Crystal record: Pt2AuGa2 (P4/mbm)

The starting structure is a calculated one from the Alexandria database (agm002978248).

Our DFT code relaxed the cell in r2SCAN, with our DFT code's soft PAW datasets, plane waves to 500 eV, Gaussian smearing of 0.1 eV. A copy was also relaxed with PBEsol (our DFT code) and the machine-learned potential PET-MAD-S 1.6.

Computing times, on virtual CPUs of a shared AMD EPYC server
Method | k-points | One run
r2SCAN (our DFT code) | 5×5×12 | 63 s on 1 CPU
r2SCAN (GPAW) | 5×5×12 | not given
PBEsol (our DFT code) | 5×5×12 | 39 s on 1 CPU
MS-B86bl (VASP) | 5×5×12 | not given
r2SCAN+D3(BJ)-ATM (our DFT code) | 5×5×12 | 32 s on 1 CPU
HSE06 (our DFT code) | 5×5×11 | 1.7 min on 8 CPUs
PET-MAD-S 1.6 | n/a | under 1 s on 1 CPU
One run is the wall time to compute the 10-atom cell from scratch, at fixed geometry with those k-points, plus any analysis of its bands, orbitals and charges, which differs between methods.

The density of states is a broadened average over interpolated bands, and can be 20% or more from the value at the Fermi level itself.

The crystal is tetragonal (P4/mbm). Its primitive cell in POSCAR format:
Pt2AuGa2
1.0
7.4398 0 0
0 7.4398 0
0 0 2.8383
Ga Pt Au
4 4 2
Direct
0.3452 0.8452 0.5
0.6548 0.1548 0.5
0.1548 0.3452 0.5
0.8452 0.6548 0.5
0.1435 0.6435 0
0.8565 0.3565 0
0.3565 0.1435 0
0.6435 0.8565 0
0 0 0
0.5 0.5 0

Formation energy (eV/atom): r2SCAN gives −0.497, PBEsol gives −0.486, PET-MAD-S 1.6 gives −0.507
Volume per atom (Å³): r2SCAN gives 15.71, PBEsol gives 15.47, PET-MAD-S 1.6 gives 15.89
Bulk modulus (GPa): PBEsol gives 187, PET-MAD-S 1.6 gives 149
Density of states at E_F (states/eV per atom): r2SCAN gives 0.23, PBEsol gives 0.25
Highest phonon at Γ (cm⁻¹): PBEsol gives 256, PET-MAD-S 1.6 gives 233

It has no band gap in r2SCAN. It has none in HSE06 either.

At 0 K, PET-MAD-S 1.6 finds no imaginary vibration in a supercell of 40 atoms.